Relaxed structures: Pd2PtGe2

Films of Pd2PtGe2 with (100) faces were cut to different thicknesses. Each has the bulk's composition, and bare surfaces. Indices refer to the conventional cell of the ordered crystal (Cmc21). The in-plane lattice was held at the bulk's, and all atoms relaxed.

Pd2PtGe2 (Cmc21), relaxed in PBEsol:
{"group": "Cmc2_1", "cell": {"a": 3.806, "b": 13.591, "c": 6.001}, "sites": [["Ge", "4a", 0, 0.2089, 0.4415], ["Ge", "4a", 0, 0.4492, 0.3013], ["Pd", "4a", 0, 0.0279, 0.5166], ["Pd", "4a", 0, 0.1696, 0.8596], ["Pt", "4a", 0, 0.3656, 0.713]]}

The (100) surface of Pd2PtGe2 (Cmc21), 3.8 Å film, relaxed in r2SCAN:
20
Lattice="13.6521 0 0 0 6.1296 0 0 0 14.9037" pbc="T T F"
Ge 13.11 1.172 6.387
Ge 0.542 4.236 6.387
Ge 9.681 0.204 6.557
Pd 4.528 0.985 6.598
Pd 6.494 2.927 6.646
Ge 3.971 3.269 6.557
Pd 9.124 4.05 6.598
Pd 7.158 5.992 6.646
Pt 1.85 1.872 6.897
Pt 11.802 4.936 6.897
Pt 8.677 1.872 8.007
Pt 4.976 4.936 8.007
Ge 2.855 0.204 8.347
Pd 11.354 0.985 8.306
Pd 13.32 2.927 8.258
Ge 10.797 3.269 8.347
Pd 2.298 4.05 8.306
Pd 0.332 5.992 8.258
Ge 6.284 1.172 8.516
Ge 7.368 4.236 8.516

The (100) surface of Pd2PtGe2 (Cmc21), 3.8 Å film, relaxed in PBEsol:
20
Lattice="13.5947 0 0 0 5.9999 0 0 0 14.9037" pbc="T T F"
Ge 13.011 1.158 6.358
Ge 0.584 4.158 6.358
Ge 9.633 0.223 6.543
Ge 3.962 3.223 6.543
Pd 4.497 0.932 6.582
Pd 9.098 3.932 6.582
Pd 6.466 2.866 6.66
Pd 7.128 5.866 6.66
Pt 1.825 1.829 6.826
Pt 11.769 4.829 6.826
Pt 8.623 1.829 8.078
Pt 4.972 4.829 8.078
Pd 13.264 2.866 8.243
Pd 0.331 5.866 8.243
Pd 11.294 0.932 8.322
Pd 2.301 3.932 8.322
Ge 2.835 0.223 8.36
Ge 10.76 3.223 8.36
Ge 6.214 1.158 8.546
Ge 7.381 4.158 8.546

The (100) surface of Pd2PtGe2 (Cmc21), 5.7 Å film, relaxed in r2SCAN:
30
Lattice="13.6521 0 0 0 6.1296 0 0 0 16.8075" pbc="T T F"
Ge 13.149 1.44 6.352
Ge 0.504 4.505 6.352
Pt 1.86 2.469 6.506
Pt 11.792 5.534 6.506
Ge 9.461 0.016 6.557
Pd 6.54 2.419 6.624
Ge 4.191 3.081 6.557
Pd 7.112 5.484 6.624
Pd 4.198 0.606 6.881
Pd 9.454 3.67 6.881
Ge 6.098 0.736 8.404
Ge 2.295 0.943 8.404
Pt 8.565 1.341 8.404
Pd 11.302 1.536 8.404
Pd 13.579 3.022 8.404
Ge 7.554 3.801 8.404
Ge 11.357 4.008 8.404
Pt 5.087 4.406 8.404
Pd 2.35 4.601 8.404
Pd 0.073 6.087 8.404
Pd 4.198 0.606 9.926
Pd 9.454 3.67 9.926
Pd 6.54 2.419 10.183
Pd 7.112 5.484 10.183
Ge 9.461 0.016 10.25
Pt 1.86 2.469 10.301
Ge 4.191 3.081 10.25
Pt 11.792 5.534 10.301
Ge 13.149 1.44 10.455
Ge 0.504 4.505 10.455

The (100) surface of Pd2PtGe2 (Cmc21), 5.7 Å film, relaxed in PBEsol:
30
Lattice="13.5947 0 0 0 5.9999 0 0 0 16.8075" pbc="T T F"
Ge 13.097 1.425 6.331
Ge 0.497 4.425 6.331
Ge 9.416 0.043 6.535
Pt 1.866 2.408 6.488
Ge 4.179 3.043 6.535
Pt 11.729 5.408 6.488
Pd 6.518 2.397 6.617
Pd 7.077 5.397 6.617
Pd 4.158 0.555 6.873
Pd 9.436 3.555 6.873
Ge 6.029 0.762 8.404
Ge 2.266 0.915 8.404
Pt 8.494 1.316 8.404
Pd 11.212 1.467 8.404
Pd 13.545 2.907 8.404
Ge 7.565 3.762 8.404
Ge 11.329 3.914 8.404
Pt 5.1 4.316 8.404
Pd 2.383 4.467 8.404
Pd 0.05 5.907 8.404
Pd 4.158 0.555 9.935
Pd 9.436 3.555 9.935
Pd 6.518 2.397 10.19
Pd 7.077 5.397 10.19
Ge 9.416 0.043 10.272
Pt 1.866 2.408 10.32
Ge 4.179 3.043 10.272
Pt 11.729 5.408 10.32
Ge 13.097 1.425 10.476
Ge 0.497 4.425 10.476

The (100) surface of Pd2PtGe2 (Cmc21), 7.6 Å film, relaxed in r2SCAN:
40
Lattice="13.6521 0 0 0 6.1296 0 0 0 18.7112" pbc="T T F"
Pd 6.491 2.755 6.395
Pd 7.161 5.82 6.395
Ge 13.308 1.151 6.52
Ge 0.344 4.216 6.52
Ge 9.581 0.201 6.575
Pt 1.841 2.317 6.599
Ge 4.071 3.266 6.575
Pt 11.811 5.381 6.599
Pd 4.249 0.82 6.689
Pd 9.403 3.885 6.689
Ge 6.149 1.06 8.153
Pt 8.58 1.676 8.244
Ge 7.503 4.125 8.153
Pt 5.072 4.741 8.244
Ge 2.482 0.538 8.353
Ge 11.17 3.603 8.353
Pd 13.484 2.723 8.582
Pd 0.168 5.788 8.582
Pd 11.25 1.078 8.763
Pd 2.402 4.142 8.763
Pd 4.424 1.078 9.948
Pd 9.228 4.142 9.948
Pd 6.658 2.723 10.129
Pd 6.994 5.788 10.129
Ge 9.308 0.538 10.358
Ge 4.344 3.603 10.358
Pt 1.754 1.676 10.467
Pt 11.899 4.741 10.467
Ge 12.975 1.06 10.559
Ge 0.677 4.125 10.559
Pd 11.075 0.82 12.023
Pd 2.577 3.885 12.023
Ge 2.755 0.201 12.136
Pt 8.667 2.317 12.112
Ge 10.897 3.266 12.136
Pt 4.985 5.381 12.112
Ge 6.482 1.151 12.191
Ge 7.17 4.216 12.191
Pd 13.317 2.755 12.316
Pd 0.335 5.82 12.316

The (100) surface of Pd2PtGe2 (Cmc21), 7.6 Å film, relaxed in PBEsol:
40
Lattice="13.5947 0 0 0 5.9999 0 0 0 18.7112" pbc="T T F"
Ge 13.021 1.136 6.389
Ge 0.574 4.136 6.389
Pd 6.433 2.891 6.5
Pd 7.162 5.891 6.5
Ge 9.631 0.172 6.65
Pd 4.421 0.806 6.634
Ge 3.964 3.172 6.65
Pd 9.174 3.806 6.634
Pt 1.773 1.942 6.713
Pt 11.821 4.942 6.713
Ge 6.164 1.216 8.283
Pt 8.644 1.676 8.338
Ge 7.43 4.216 8.283
Pt 4.951 4.676 8.338
Ge 2.762 0.358 8.392
Ge 10.833 3.358 8.392
Pd 13.258 2.897 8.456
Pd 0.336 5.897 8.456
Pd 11.311 0.922 8.603
Pd 2.283 3.922 8.603
Pd 4.514 0.922 10.108
Pd 9.081 3.922 10.108
Ge 9.559 0.358 10.319
Pd 6.461 2.897 10.256
Ge 4.035 3.358 10.319
Pd 7.134 5.897 10.256
Ge 12.962 1.216 10.428
Pt 1.847 1.676 10.373
Ge 0.633 4.216 10.428
Pt 11.748 4.676 10.373
Pt 8.571 1.942 11.998
Pt 5.024 4.942 11.998
Ge 2.833 0.172 12.062
Pd 11.218 0.806 12.078
Ge 10.761 3.172 12.062
Pd 2.376 3.806 12.078
Pd 13.23 2.891 12.211
Pd 0.365 5.891 12.211
Ge 6.224 1.136 12.322
Ge 7.371 4.136 12.322
